Relaxed structures: Cd3Zn4S4Se3

One point defect at a time was put into Cd3Zn4S4Se3: Cd vacancy (site 3 of 3); O interstitial. The perfect cell has 42 atoms. Its lattice was held, and the atoms relaxed.

Cd3Zn4S4Se3 (R3m), relaxed in r2SCAN:
{"group": "R3m", "cell": {"a": 4.025, "c": 69.88}, "sites": [["Cd", "3a", 0, 0, 0.143], ["Cd", "3a", 0, 0, 0.2868], ["Cd", "3a", 0, 0, 0.4264], ["S", "3a", 0, 0, 0.1069], ["S", "3a", 0, 0, 0.5372], ["S", "3a", 0, 0, 0.6768], ["S", "3a", 0, 0, 0.9672], ["Se", "3a", 0, 0, 0.249], ["Se", "3a", 0, 0, 0.3886], ["Se", "3a", 0, 0, 0.826], ["Zn", "3a", 0, 0, 0.0004], ["Zn", "3a", 0, 0, 0.5705], ["Zn", "3a", 0, 0, 0.7101], ["Zn", "3a", 0, 0, 0.8609]]}

Cd3Zn4S4Se3 (R3m), relaxed in r2SCAN+D4:
{"group": "R3m", "cell": {"a": 4.008, "c": 69.654}, "sites": [["Cd", "3a", 0, 0, 0.1429], ["Cd", "3a", 0, 0, 0.2868], ["Cd", "3a", 0, 0, 0.4264], ["S", "3a", 0, 0, 0.107], ["S", "3a", 0, 0, 0.5372], ["S", "3a", 0, 0, 0.6768], ["S", "3a", 0, 0, 0.9672], ["Se", "3a", 0, 0, 0.249], ["Se", "3a", 0, 0, 0.3886], ["Se", "3a", 0, 0, 0.826], ["Zn", "3a", 0, 0, 0.0005], ["Zn", "3a", 0, 0, 0.5705], ["Zn", "3a", 0, 0, 0.7101], ["Zn", "3a", 0, 0, 0.861]]}

A neutral Cd vacancy (site 3 of 3) in Cd3Zn4S4Se3 (R3m), 42-atom cell, spin-polarized, relaxed in r2SCAN:
41
Lattice="-6.0369 -3.4854 0 0 -6.9708 0 2.0123 1.1618 23.2932" pbc="T T T"
Zn -4.026 -6.972 0.081
Zn 0 -6.969 0.081
Zn -2.011 -3.486 0.081
S -4.026 -9.294 0.751
S -2.011 -5.808 0.751
S 0 -2.326 0.751
Zn -4.078 -9.264 3.112
Zn -1.96 -5.779 3.112
Zn 0 -2.385 3.112
Se -4.025 -4.647 3.907
Se -2.012 -1.162 3.907
Se 0 -4.647 4.009
Cd -4.025 -4.647 6.605
Cd -2.012 -1.162 6.605
S -4.164 -7.051 7.388
S 0 -6.809 7.387
S -1.872 -3.566 7.387
Cd -4.025 -6.971 9.834
Cd -2.012 -3.486 9.833
Cd 0 0 9.833
Se -2.014 -5.81 11.08
Se -4.023 -2.325 11.08
Se 0 -2.322 11.08
Zn -2.015 -5.811 13.537
Zn -4.022 -2.325 13.537
Zn 0 -2.32 13.537
S -4.025 -4.647 14.227
S 0 -4.647 14.22
S -2.012 -1.162 14.227
Zn -4.024 -4.648 16.569
Zn 0.001 -4.647 16.564
Zn -2.013 -1.161 16.569
Se -4.025 -6.971 17.405
Se 0 -6.97 17.402
Se -2.011 -3.486 17.402
Cd -4.025 -6.971 20.068
Cd -2.012 -3.486 20.064
Cd 0 0 20.064
S -2.011 -5.808 21.027
S -4.024 -2.325 21.027
S -0.001 -2.323 21.027

A neutral Cd vacancy (site 3 of 3) in Cd3Zn4S4Se3 (R3m), 42-atom cell, spin-polarized, relaxed in PBEsol:
41
Lattice="-5.9944 -3.4609 0 0 -6.9218 0 1.9981 1.1536 23.1096" pbc="T T T"
Zn -3.997 -6.922 0.091
Zn -1.998 -3.461 0.091
Zn 0 0 0.091
S -3.999 -9.228 0.753
S -1.996 -5.767 0.753
S -0.001 -2.31 0.753
Zn -4.063 -9.191 3.102
Zn -1.933 -5.73 3.102
Zn 0 -2.384 3.102
Se -3.997 -4.615 3.891
Se -1.999 -1.154 3.891
Se -0.001 -4.615 4.046
Cd -3.995 -4.614 6.573
Cd -1.997 -1.153 6.573
S -4.159 -7.016 7.307
S 0.001 -6.732 7.307
S -1.834 -3.555 7.307
Cd -3.995 -6.921 9.733
Cd -1.999 -3.46 9.733
Cd 0 -0.001 9.733
Se -1.999 -5.768 10.974
Se -3.995 -2.308 10.973
Se 0 -2.306 10.973
Zn -2.001 -5.77 13.42
Zn -3.993 -2.309 13.419
Zn 0 -2.303 13.419
S -3.996 -4.615 14.104
S 0.001 -4.614 14.097
S -1.998 -1.153 14.104
Zn -1.999 -8.075 16.436
Zn -3.996 -4.615 16.436
Zn 0.001 -4.614 16.43
Se -3.997 -6.922 17.272
Se 0 -6.921 17.269
Se -1.997 -3.461 17.269
Cd -3.997 -6.922 19.916
Cd -1.998 -3.461 19.91
Cd 0 0 19.91
S -1.997 -5.768 20.861
S -3.996 -2.309 20.861
S -0.002 -2.306 20.861

A neutral Cd vacancy (site 3 of 3) in Cd3Zn4S4Se3 (R3m), 42-atom cell, spin-polarized, relaxed in r2SCAN+D4:
41
Lattice="-6.0114 -3.4707 0 0 -6.9414 0 2.0038 1.1569 23.2179" pbc="T T T"
Zn -4.008 -6.942 0.089
Zn -2.003 -3.471 0.089
Zn 0 0.001 0.089
S -4.011 -9.254 0.755
S -2.001 -5.783 0.755
S 0 -2.317 0.755
Zn -4.067 -9.221 3.11
Zn -1.945 -5.75 3.11
Zn 0 -2.382 3.11
Se -4.008 -4.628 3.897
Se -2.004 -1.157 3.897
Se 0 -4.628 4.03
Cd -4.007 -4.627 6.584
Cd -2.003 -1.157 6.584
S -4.165 -7.032 7.348
S 0.001 -6.758 7.348
S -1.844 -3.562 7.348
Cd -4.01 -6.943 9.788
Cd 0 -6.938 9.787
Cd -2.001 -3.472 9.787
Se -2.007 -5.786 11.04
Se -4.004 -2.316 11.04
Se 0 -2.31 11.04
Zn -2.007 -5.786 13.489
Zn -4.004 -2.316 13.489
Zn 0 -2.31 13.489
S -4.008 -4.628 14.177
S 0 -4.627 14.17
S -2.004 -1.157 14.177
Zn -2.005 -8.098 16.513
Zn -4.008 -4.628 16.513
Zn 0.001 -4.627 16.507
Se -4.009 -6.942 17.35
Se 0 -6.94 17.346
Se -2.003 -3.471 17.346
Cd -4.008 -6.942 20.004
Cd -2.003 -3.471 19.998
Cd 0 0 19.998
S -2.003 -5.784 20.965
S -4.007 -2.316 20.965
S -0.002 -2.313 20.965

A neutral O interstitial in Cd3Zn4S4Se3 (R3m), 42-atom cell, relaxed in r2SCAN:
43
Lattice="-6.0369 -3.4854 0 0 -6.9708 0 2.0123 1.1618 23.2932" pbc="T T T"
Zn -3.958 -7.009 0.024
Zn -5.97 -3.523 0.015
Zn -1.947 -3.524 0.013
S -5.975 -5.846 0.672
S -1.948 -5.845 0.672
S -3.96 -2.361 0.674
Zn -1.969 -5.833 2.997
Zn -3.982 -2.347 2.999
Zn 0.039 -2.349 2.998
Se -3.989 -4.669 3.8
Se 0.039 -4.672 3.807
Se -1.972 -1.182 3.807
Cd -2.018 -8.095 6.442
Cd -0.035 -4.66 6.441
Cd -4.067 -4.623 6.431
S -4.06 -6.955 7.355
S -0.02 -6.959 7.445
S -2.044 -3.463 7.354
Cd -4.064 -6.839 9.865
Cd -2.146 -3.516 9.863
Cd -0.218 -6.845 9.986
O -2.098 -5.759 10.19
Se -4.135 -9.182 11.03
Se -0.153 -2.283 11.03
Se -2.762 -5.376 12.035
Zn -3.845 -2.387 13.487
Zn 0.144 -2.447 13.487
Zn -1.35 -6.192 13.696
S 0.296 -4.699 14.316
S -4.049 -4.633 14.253
S -1.819 -1.393 14.316
Zn -3.872 -4.736 16.56
Zn 0.204 -4.732 16.642
Zn -1.837 -1.297 16.643
Se -3.833 -7.046 17.419
Se -1.852 -3.614 17.419
Se 0.161 -0.093 17.421
Cd -3.928 -7.016 20.053
Cd -1.926 -3.547 20.052
Cd 0.091 -0.052 20.055
S -1.918 -5.863 20.998
S -3.933 -2.372 20.986
S 0.088 -2.379 20.984

A neutral O interstitial in Cd3Zn4S4Se3 (R3m), 42-atom cell, relaxed in PBEsol:
43
Lattice="-5.9944 -3.4609 0 0 -6.9218 0 1.9981 1.1536 23.1096" pbc="T T T"
Zn -3.928 -6.962 0.026
Zn -5.927 -3.5 0.017
Zn -1.931 -3.501 0.014
S -5.931 -5.807 0.662
S -1.933 -5.805 0.663
S -3.93 -2.347 0.664
Zn -1.957 -5.79 2.977
Zn -3.954 -2.331 2.979
Zn 0.039 -2.332 2.977
Se -3.962 -4.635 3.778
Se 0.038 -4.639 3.782
Se -1.958 -1.173 3.781
Cd -2.001 -8.031 6.394
Cd -4.045 -4.585 6.389
Cd -0.036 -4.631 6.395
S -4.033 -6.905 7.287
S -2.03 -3.435 7.284
S -0.024 -6.906 7.399
Cd -4.025 -6.794 9.775
Cd -2.12 -3.495 9.77
Cd -0.229 -6.787 9.922
O -2.098 -5.706 10.126
Se -4.094 -9.123 10.929
Se -0.141 -2.272 10.93
Se -2.798 -5.303 11.992
Zn -3.818 -2.355 13.369
Zn 0.129 -2.44 13.369
Zn -1.343 -6.148 13.587
S -4.049 -4.586 14.133
S 0.297 -4.661 14.198
S -1.81 -1.389 14.199
Zn -3.83 -4.712 16.428
Zn 0.211 -4.703 16.51
Zn -1.817 -1.295 16.511
Se -3.797 -7.002 17.286
Se -1.83 -3.596 17.286
Se 0.171 -0.1 17.279
Cd -3.895 -6.97 19.899
Cd -1.908 -3.527 19.898
Cd 0.096 -0.056 19.892
S -1.898 -5.828 20.827
S -3.902 -2.36 20.814
S 0.091 -2.365 20.812

A neutral O interstitial in Cd3Zn4S4Se3 (R3m), 42-atom cell, relaxed in r2SCAN+D4:
43
Lattice="-6.0114 -3.4707 0 0 -6.9414 0 2.0038 1.1569 23.2179" pbc="T T T"
Zn -3.942 -6.979 0.026
Zn -5.945 -3.508 0.018
Zn -1.939 -3.509 0.015
S -5.95 -5.822 0.669
S -1.94 -5.82 0.669
S -3.943 -2.351 0.671
Zn -1.96 -5.808 2.986
Zn -3.964 -2.337 2.989
Zn 0.039 -2.34 2.987
Se 0.039 -4.653 3.794
Se -3.971 -4.65 3.786
Se -1.962 -1.177 3.794
Cd -2.005 -8.057 6.418
Cd -4.05 -4.603 6.406
Cd -0.036 -4.646 6.418
S -4.043 -6.927 7.328
S -2.034 -3.447 7.327
S -0.017 -6.931 7.43
Cd -4.06 -6.805 9.826
Cd -2.148 -3.493 9.825
Cd -0.222 -6.813 9.962
O -2.098 -5.73 10.147
Se -4.124 -9.135 11
Se -0.162 -2.273 11
Se -2.755 -5.35 11.993
Zn -3.824 -2.379 13.445
Zn 0.148 -2.441 13.445
Zn -1.346 -6.164 13.651
S -4.023 -4.619 14.209
S 0.297 -4.68 14.27
S -1.81 -1.388 14.271
Zn -3.848 -4.72 16.509
Zn 0.208 -4.715 16.589
Zn -1.825 -1.294 16.589
Se -3.812 -7.02 17.365
Se -1.838 -3.602 17.364
Se 0.166 -0.096 17.364
Cd -3.913 -6.986 19.987
Cd -1.919 -3.531 19.987
Cd 0.09 -0.051 19.987
S -1.911 -5.838 20.933
S -3.917 -2.362 20.92
S 0.086 -2.368 20.918
